Trigonal Be3CdZn3Se7 from first principles

This crystal was modelled from Be3CdZn3S7 (R3m; itself made from ZnS by substitution) by replacing S by Se.

Our DFT code relaxed the cell in r2SCAN, with our DFT code's soft PAW datasets, plane waves to 500 eV, Gaussian smearing of 0.02 eV. That geometry also served for the hybrid HSE06 (VASP).

Computing times, on virtual CPUs of a shared AMD EPYC server
Method | k-points | One run
r2SCAN (our DFT code) | 7×7×7 | 2.9 min on 2 CPUs
HISS (our DFT code) | 4×4×4 | 82 s on 4 CPUs
HSE06 (VASP) | 4×4×4 | not given
One run is the wall time to compute the 14-atom cell from scratch, at fixed geometry with those k-points, plus any analysis of its bands, orbitals and charges, which differs between methods. Semilocal runs correct the energies, forces and stresses of HSE06 (VASP) for a coarse k-mesh, and a single run's time leaves them out.

For the thermal conductivity, force constants were fitted to randomly displaced supercells, with k-meshes of their own, for the phonons' Boltzmann equation with three-phonon, four-phonon and isotope scattering. The crystal is perfect, ordered and at its 0 K volume, and conduction and scattering by electrons are left out. With r2SCAN or PBEsol, half of about 90 measured crystals came within a fifth and nine in ten within a factor of 2, not counting the softest and most anharmonic, for which no value is given. A random alloy can conduct several times less than an ordered one, and tens of times less if its masses differ widely. A learned potential lacks long-range dipole forces, and is typically 10 to 25% from DFT. The HSE06 k-mesh is coarse, which can put its gap about 0.05 eV off.

Method | Band gap (eV) | Formation energy (eV/atom) | Volume per atom (Å³) | Mean lattice thermal conductivity at 300 K (W/(m K))
r2SCAN | 1.83 | −0.807 | 21.13 | 8.41
HSE06 | 2.32 | n/a | n/a | n/a

In r2SCAN the gap is direct; the valence edge is mainly Se p; the conduction edge is mainly Zn s and Se s. LDA in the program VASP disagrees on the band gap, giving 1.13 eV. vdW-DF3-opt2 typically makes a semiconductor's gap 1.2 eV too narrow. VdW-DF3-opt2 in the program Quantum ESPRESSO disagrees on the band gap, giving 1.18 eV.

At 0 K, r2SCAN finds no imaginary vibration at the zone centre.

The crystal is trigonal (R3m). Its primitive cell in POSCAR format:
Be3CdZn3Se7
1.0
1.9448 3.3686 0
-1.9448 3.3686 0
0 -2.2457 22.5721
Be Se Zn Cd
3 7 3 1
Direct
0.5689 0.5689 0.7066
0.1434 0.1434 0.4302
0.4338 0.4338 0.3015
0.9616 0.9616 0.8848
0.2455 0.2455 0.7365
0.5362 0.5362 0.6085
0.8201 0.8201 0.4604
0.1106 0.1106 0.3317
0.4012 0.4012 0.2037
0.6775 0.6775 0.0326
0.9974 0.9974 0.9923
0.2815 0.2815 0.8445
0.8561 0.8561 0.5684
0.7161 0.7161 0.1482